Relaxed structures: ScOI

In ScOI, a fraction x of the I atoms was replaced by Br. Every composition used one cell of 12 atoms with 4 of these sites, and the atoms and the lattice relaxed.

ScOI (C2/m), relaxed in r2SCAN+D3(BJ)-ATM (our DFT code):
{"group": "C2/m", "cell": {"a": 19.47, "b": 3.855, "c": 7.198, "beta": 93.52}, "sites": [["I", "4i", 0.0846, 0, 0.8436], ["I", "4i", 0.1032, 0.5, 0.3509], ["O", "4i", 0.2445, 0.5, 0.1201], ["O", "4i", 0.2448, 0.5, 0.6281], ["Sc", "4i", 0.2002, 0, 0.1173], ["Sc", "4i", 0.2016, 0, 0.616]]}

ScOI (C2/m), relaxed in HSE06+D3(BJ) (our DFT code):
{"group": "C2/m", "cell": {"a": 18.88, "b": 3.811, "c": 7.125, "beta": 93.55}, "sites": [["I", "4i", 0.0804, 0, 0.8435], ["I", "4i", 0.0995, 0.5, 0.3517], ["O", "4i", 0.2444, 0.5, 0.6277], ["O", "4i", 0.2444, 0.5, 0.1205], ["Sc", "4i", 0.1987, 0, 0.1176], ["Sc", "4i", 0.1999, 0, 0.6152]]}

ScOI (C2/m), relaxed in vdW-DF2 (SIESTA):
{"group": "C2/m", "cell": {"a": 19.945, "b": 3.967, "c": 7.397, "beta": 93.14}, "sites": [["I", "4i", 0.086, 0, 0.8461], ["I", "4i", 0.102, 0.5, 0.353], ["O", "4i", 0.2439, 0.5, 0.1198], ["O", "4i", 0.2451, 0.5, 0.6284], ["Sc", "4i", 0.2003, 0, 0.1175], ["Sc", "4i", 0.2022, 0, 0.618]]}

Sc4O4I3Br (Cm), relaxed in rVV10 (our DFT code):
{"group": "Cm", "cell": {"a": 18.903, "b": 3.876, "c": 7.218, "beta": 92.26}, "sites": [["Br", "2a", 0.0895, 0, 0.8544], ["I", "2a", 0.095, 0.5, 0.3614], ["I", "2a", 0.4032, 0, 0.6411], ["I", "2a", 0.4209, 0.5, 0.1466], ["O", "2a", 0.2425, 0.5, 0.1194], ["O", "2a", 0.243, 0.5, 0.6284], ["O", "2a", 0.254, 0, 0.3715], ["O", "2a", 0.2563, 0, 0.8794], ["Sc", "2a", 0.1967, 0, 0.1175], ["Sc", "2a", 0.198, 0, 0.6206], ["Sc", "2a", 0.2992, 0.5, 0.3806], ["Sc", "2a", 0.3019, 0.5, 0.8791]]}

Sc4O4I3Br (Cm), relaxed in r2SCAN+D3(BJ)-ATM (our DFT code):
{"group": "Cm", "cell": {"a": 19.089, "b": 3.839, "c": 7.149, "beta": 92.25}, "sites": [["Br", "2a", 0.0928, 0, 0.8547], ["I", "2a", 0.0985, 0.5, 0.3604], ["I", "2a", 0.3992, 0, 0.6405], ["I", "2a", 0.4179, 0.5, 0.1467], ["O", "2a", 0.243, 0.5, 0.1194], ["O", "2a", 0.2432, 0.5, 0.6287], ["O", "2a", 0.2537, 0, 0.3715], ["O", "2a", 0.256, 0, 0.8796], ["Sc", "2a", 0.1978, 0, 0.1178], ["Sc", "2a", 0.199, 0, 0.6207], ["Sc", "2a", 0.2981, 0.5, 0.3808], ["Sc", "2a", 0.3009, 0.5, 0.8791]]}

Sc4O4I3Br (Cm), relaxed in HSE06+D3(BJ) (our DFT code):
{"group": "Cm", "cell": {"a": 18.525, "b": 3.799, "c": 7.082, "beta": 92.43}, "sites": [["Br", "2a", 0.0884, 0, 0.8534], ["I", "2a", 0.0952, 0.5, 0.3605], ["I", "2a", 0.4031, 0, 0.6417], ["I", "2a", 0.4219, 0.5, 0.1475], ["O", "2a", 0.2428, 0.5, 0.1197], ["O", "2a", 0.2428, 0.5, 0.6282], ["O", "2a", 0.2542, 0, 0.3718], ["O", "2a", 0.256, 0, 0.8791], ["Sc", "2a", 0.1963, 0, 0.1177], ["Sc", "2a", 0.1973, 0, 0.6195], ["Sc", "2a", 0.2999, 0.5, 0.3818], ["Sc", "2a", 0.3023, 0.5, 0.8791]]}

Sc2O2IBr (C2/m), unstable to distortion according to a learned potential, relaxed in rVV10 (our DFT code):
{"group": "C2/m", "cell": {"a": 18.896, "b": 3.832, "c": 7.19, "beta": 96.88}, "sites": [["Br", "4i", 0.1075, 0.5, 0.3297], ["I", "4i", 0.0755, 0, 0.8158], ["O", "4i", 0.244, 0.5, 0.6271], ["O", "4i", 0.245, 0.5, 0.1195], ["Sc", "4i", 0.1969, 0, 0.1099], ["Sc", "4i", 0.1978, 0, 0.6063]]}

Sc2O2IBr (C2/m), unstable to distortion according to a learned potential, relaxed in r2SCAN+D3(BJ)-ATM (our DFT code):
{"group": "C2/m", "cell": {"a": 19.118, "b": 3.795, "c": 7.122, "beta": 97.6}, "sites": [["Br", "4i", 0.1113, 0.5, 0.3242], ["I", "4i", 0.0787, 0, 0.8101], ["O", "4i", 0.2442, 0.5, 0.6269], ["O", "4i", 0.2455, 0.5, 0.1195], ["Sc", "4i", 0.198, 0, 0.1084], ["Sc", "4i", 0.199, 0, 0.6045]]}

Sc2O2IBr (C2/m), unstable to distortion according to a learned potential, relaxed in HSE06+D3(BJ) (our DFT code):
{"group": "C2/m", "cell": {"a": 18.642, "b": 3.759, "c": 7.056, "beta": 98.08}, "sites": [["Br", "4i", 0.1082, 0.5, 0.3216], ["I", "4i", 0.075, 0, 0.8065], ["O", "4i", 0.2439, 0.5, 0.6264], ["O", "4i", 0.2454, 0.5, 0.1198], ["Sc", "4i", 0.1968, 0, 0.1073], ["Sc", "4i", 0.1974, 0, 0.6026]]}

Sc2O2IBr (C2/m), unstable to distortion according to a learned potential, relaxed in vdW-DF2 (SIESTA):
{"group": "C2/m", "cell": {"a": 19.508, "b": 3.905, "c": 7.314, "beta": 96.76}, "sites": [["Br", "4i", 0.1092, 0.5, 0.3292], ["I", "4i", 0.0798, 0, 0.8162], ["O", "4i", 0.2445, 0.5, 0.6275], ["O", "4i", 0.2448, 0.5, 0.1189], ["Sc", "4i", 0.198, 0, 0.1097], ["Sc", "4i", 0.1995, 0, 0.608]]}

Sc4O4IBr3 (Cm), unstable to distortion according to a learned potential, relaxed in rVV10 (our DFT code):
{"group": "Cm", "cell": {"a": 18.406, "b": 3.811, "c": 7.161, "beta": 94.35}, "sites": [["Br", "2a", 0.104, 0.5, 0.3474], ["Br", "2a", 0.3977, 0, 0.6502], ["Br", "2a", 0.4164, 0.5, 0.1618], ["I", "2a", 0.0732, 0, 0.8357], ["O", "2a", 0.2444, 0.5, 0.1203], ["O", "2a", 0.2457, 0.5, 0.6283], ["O", "2a", 0.2568, 0, 0.8812], ["O", "2a", 0.2574, 0, 0.3721], ["Sc", "2a", 0.1956, 0, 0.117], ["Sc", "2a", 0.198, 0, 0.6127], ["Sc", "2a", 0.3051, 0.5, 0.3865], ["Sc", "2a", 0.3057, 0.5, 0.8868]]}

Sc4O4IBr3 (Cm), unstable to distortion according to a learned potential, relaxed in r2SCAN+D3(BJ)-ATM (our DFT code):
{"group": "Cm", "cell": {"a": 18.619, "b": 3.774, "c": 7.09, "beta": 94.5}, "sites": [["Br", "2a", 0.1084, 0.5, 0.3461], ["Br", "2a", 0.3938, 0, 0.6536], ["Br", "2a", 0.4129, 0.5, 0.1627], ["I", "2a", 0.0763, 0, 0.8343], ["O", "2a", 0.2449, 0.5, 0.1202], ["O", "2a", 0.2459, 0.5, 0.6281], ["O", "2a", 0.2562, 0, 0.881], ["O", "2a", 0.2573, 0, 0.372], ["Sc", "2a", 0.1968, 0, 0.1165], ["Sc", "2a", 0.1991, 0, 0.6121], ["Sc", "2a", 0.3039, 0.5, 0.3866], ["Sc", "2a", 0.3045, 0.5, 0.8868]]}

Sc4O4IBr3 (Cm), unstable to distortion according to a learned potential, relaxed in HSE06+D3(BJ) (our DFT code):
{"group": "Cm", "cell": {"a": 18.117, "b": 3.741, "c": 7.034, "beta": 94.55}, "sites": [["Br", "2a", 0.0832, 0, 0.8369], ["Br", "2a", 0.103, 0.5, 0.3482], ["Br", "2a", 0.3954, 0, 0.6536], ["I", "2a", 0.4272, 0.5, 0.1656], ["O", "2a", 0.2425, 0.5, 0.6277], ["O", "2a", 0.2435, 0.5, 0.1191], ["O", "2a", 0.2544, 0, 0.3721], ["O", "2a", 0.2552, 0, 0.8794], ["Sc", "2a", 0.1942, 0, 0.1131], ["Sc", "2a", 0.1946, 0, 0.6126], ["Sc", "2a", 0.3024, 0.5, 0.3884], ["Sc", "2a", 0.3044, 0.5, 0.8833]]}

ScOBr (C2/m), unstable to distortion according to a learned potential, relaxed in r2SCAN+D3(BJ)-ATM (our DFT code):
{"group": "C2/m", "cell": {"a": 17.956, "b": 3.752, "c": 7.055, "beta": 93.54}, "sites": [["Br", "4i", 0.0823, 0, 0.8439], ["Br", "4i", 0.1012, 0.5, 0.3537], ["O", "4i", 0.2432, 0.5, 0.1193], ["O", "4i", 0.2443, 0.5, 0.6285], ["Sc", "4i", 0.1934, 0, 0.1163], ["Sc", "4i", 0.1954, 0, 0.6158]]}

ScOBr (C2/m), unstable to distortion according to a learned potential, relaxed in HSE06+D3(BJ) (our DFT code):
{"group": "C2/m", "cell": {"a": 17.525, "b": 3.722, "c": 7.005, "beta": 93.6}, "sites": [["Br", "4i", 0.0791, 0, 0.8437], ["Br", "4i", 0.0982, 0.5, 0.3547], ["O", "4i", 0.243, 0.5, 0.1196], ["O", "4i", 0.2441, 0.5, 0.6283], ["Sc", "4i", 0.1923, 0, 0.1163], ["Sc", "4i", 0.1941, 0, 0.6151]]}

ScOBr (C2/m), unstable to distortion according to a learned potential, relaxed in vdW-DF2 (SIESTA):
{"group": "C2/m", "cell": {"a": 18.348, "b": 3.856, "c": 7.243, "beta": 93.23}, "sites": [["Br", "4i", 0.0829, 0, 0.8464], ["Br", "4i", 0.0991, 0.5, 0.3564], ["O", "4i", 0.2424, 0.5, 0.119], ["O", "4i", 0.2445, 0.5, 0.6288], ["Sc", "4i", 0.1935, 0, 0.1164], ["Sc", "4i", 0.1957, 0, 0.6174]]}
